Relaxed structures: LiMn3Fe2O8

Hydrostatic pressure was applied to LiMn3Fe2O8. The atoms and the lattice relaxed at each pressure.

LiMn3Fe2O8 (R3m), spin-polarized, unstable to distortion according to a learned potential, relaxed in PBEsol (VASP):
{"group": "R3m", "cell": {"a": 5.724, "c": 13.964}, "sites": [["Fe", "3a", 0, 0, 0.1241], ["Fe", "3a", 0, 0, 0.5007], ["Li", "3a", 0, 0, 0.8755], ["Mn", "9b", 0.1682, 0.3364, 0.3329], ["O", "3a", 0, 0, 0.2601], ["O", "3a", 0, 0, 0.7375], ["O", "9b", 0.034, 0.517, 0.255], ["O", "9b", 0.1813, 0.3626, 0.0795]]}

LiMn3Fe2O8 (R3m), at 1.5 GPa, spin-polarized, relaxed in PBEsol (VASP):
{"group": "R3m", "cell": {"a": 5.71, "c": 13.926}, "sites": [["Fe", "3a", 0, 0, 0.1241], ["Fe", "3a", 0, 0, 0.5007], ["Li", "3a", 0, 0, 0.8754], ["Mn", "9b", 0.1682, 0.3364, 0.3329], ["O", "3a", 0, 0, 0.26], ["O", "3a", 0, 0, 0.7378], ["O", "9b", 0.033, 0.5165, 0.2549], ["O", "9b", 0.1812, 0.3625, 0.0796]]}

LiMn3Fe2O8 (R3m), at 3 GPa, spin-polarized, relaxed in PBEsol (VASP):
{"group": "R3m", "cell": {"a": 5.696, "c": 13.889}, "sites": [["Fe", "3a", 0, 0, 0.1241], ["Fe", "3a", 0, 0, 0.5007], ["Li", "3a", 0, 0, 0.8754], ["Mn", "9b", 0.1682, 0.3363, 0.3329], ["O", "3a", 0, 0, 0.2599], ["O", "3a", 0, 0, 0.738], ["O", "9b", 0.0322, 0.5161, 0.2548], ["O", "9b", 0.1812, 0.3623, 0.0796]]}

LiMn3Fe2O8 (R3m), at 6 GPa, spin-polarized, relaxed in PBEsol (VASP):
{"group": "R3m", "cell": {"a": 5.67, "c": 13.818}, "sites": [["Fe", "3a", 0, 0, 0.124], ["Fe", "3a", 0, 0, 0.5008], ["Li", "3a", 0, 0, 0.8754], ["Mn", "9b", 0.1681, 0.3363, 0.3329], ["O", "3a", 0, 0, 0.2597], ["O", "3a", 0, 0, 0.7386], ["O", "9b", 0.0306, 0.5153, 0.2546], ["O", "9b", 0.181, 0.362, 0.0797]]}
